Magnetic moments of PrMn10Si2 (P4/nmm)

The starting structure is that of HoNi10Si2 (P4/nmm), with Ho replaced by Pr, and Ni replaced by Mn.

VASP relaxed the atoms and the lattice in PBE, with PBE PAW potentials (Si, Mn_pv, Pr_3), a 520 eV cutoff, Gaussian smearing of 0.1 eV and 3×3×6 k-points along the computed cell's own vectors. The spins are collinear and spin–orbit coupling is left out, so no moment has an orbital part. An atom's moment is the part within a sphere round it, so the atoms' moments needn't add up to the cell's. In a test, such moments on V to Ni lay typically 0.2 to 0.4 μB from measured ordered moments.

Computing times, on virtual CPUs of a shared Intel Xeon server
Method | k-points | Work | Runs | Total CPU time
PBE (VASP) | 3×3×6 | 1 cell of 26 atoms, relaxed | 3 | 11 h
A total includes any relaxation, mostly from another method's geometry, and further runs for band edges, spin states, other properties or references, whose cells and meshes can differ.

The 4f electrons of Pr are frozen in the core, as in Pr³⁺, so no computed moment includes theirs. By Hund's rules the free ion has 3.2 μB, from spin and orbit together, and a crystal's field can lower that. The PBE formation energy is against the pure elements, each relaxed by the same method, and has no fitted corrections. In a test on known compounds, such values lay typically 0.05 eV per atom from measured enthalpies, and over 0.18 in one case of ten. It doesn't show whether the crystal is stable against other compounds.

The crystal is tetragonal (P4/nmm). Its 26-atom cell in extended XYZ format, in Å:
26
Lattice="8.4645 0 0 0 8.4645 0 0 0 4.7533" pbc="T T T"
Si 2.116 2.116 2.377
Si 6.348 2.116 2.377
Si 2.116 6.348 2.377
Si 6.348 6.348 2.377
Mn 2.116 6.348 0
Mn 2.116 2.116 0
Mn 6.348 6.348 0
Mn 6.348 2.116 0
Mn 7.291 0 1.306
Mn 4.232 5.405 1.306
Mn 4.232 3.059 1.306
Mn 1.173 0 1.306
Mn 5.405 4.232 3.447
Mn 3.059 4.232 3.447
Mn 0 7.291 3.447
Mn 0 1.173 3.447
Mn 2.235 0 3.63
Mn 4.232 1.997 3.63
Mn 4.232 6.468 3.63
Mn 6.229 0 3.63
Mn 1.997 4.232 1.123
Mn 6.468 4.232 1.123
Mn 0 2.235 1.123
Mn 0 6.229 1.123
Pr 4.232 0 1.249
Pr 0 4.232 3.504

Spin moments in μB, without the 4f electrons of Pr, in the same order of atoms:
PBE: −0.02 −0.02 −0.02 −0.02 1.40 1.40 1.40 1.40 1.66 1.66 1.66 1.66 1.66 1.66 1.66 1.66 −2.07 −2.07 −2.07 −2.07 −2.07 −2.07 −2.07 −2.07 0.03 0.03

Net spin moment of the 26-atom cell, without the 4f electrons of Pr: PBE gives 2.41 μB
Formation energy: PBE gives −0.146 eV/atom
Volume: PBE gives 13.10 Å³ per atom

In PBE the state given has antiparallel spins that don't cancel, and no gap or one of under 0.1 eV. Its spins started with sizes of 4 μB on Mn. The crystal was relaxed from a start with parallel spins. No other order was tried, so the true one is left open. The relaxation kept the symmetry of the atoms and their starting spins. Any distortions of under 0.02 Å were then averaged out.